Relaxed structures: ZnP4

In ZnP4, every Zn atom was replaced by Cd or Hg. Each began in the structure of ZnP4, and the atoms and the lattice relaxed within its symmetry.

ZnP4 (P41212), unstable to distortion according to a learned potential, relaxed in r2SCAN (VASP):
{"group": "P4_12_12", "cell": {"a": 5.013, "c": 14.512}, "sites": [["P", "8b", 0.0115, 0.8976, 0.1252], ["P", "8b", 0.0748, 0.682, 0.799], ["Zn", "4a", 0.1953, 0.1953, 0]]}

CdP4 (P41212), relaxed in PBEsol (GPAW):
{"group": "P4_12_12", "cell": {"a": 5.162, "c": 15.065}, "sites": [["Cd", "4a", 0.2041, 0.2041, 0], ["P", "8b", 0.0027, 0.0886, 0.6255], ["P", "8b", 0.0905, 0.6795, 0.8005]]}

HgP4 (P41212), unstable to distortion according to a learned potential, relaxed in PBEsol (GPAW):
{"group": "P4_12_12", "cell": {"a": 5.202, "c": 15.159}, "sites": [["Hg", "4a", 0.2, 0.2, 0], ["P", "8b", 0.0054, 0.0788, 0.6278], ["P", "8b", 0.1015, 0.6748, 0.8014]]}

HgP4 (P41212), held on the lattice of ZnP4, relaxed in r2SCAN (VASP):
{"group": "P4_12_12", "cell": {"a": 5.013, "c": 14.512}, "sites": [["Hg", "4a", 0.1904, 0.1904, 0], ["P", "8b", 0.0038, 0.0971, 0.6279], ["P", "8b", 0.086, 0.6779, 0.7994]]}

HgP4 (P41212), held on the lattice of ZnP4, relaxed in PBEsol (GPAW):
{"group": "P4_12_12", "cell": {"a": 4.967, "c": 14.403}, "sites": [["Hg", "4a", 0.1867, 0.1867, 0], ["P", "8b", 0.0002, 0.0956, 0.6294], ["P", "8b", 0.0828, 0.671, 0.7978]]}
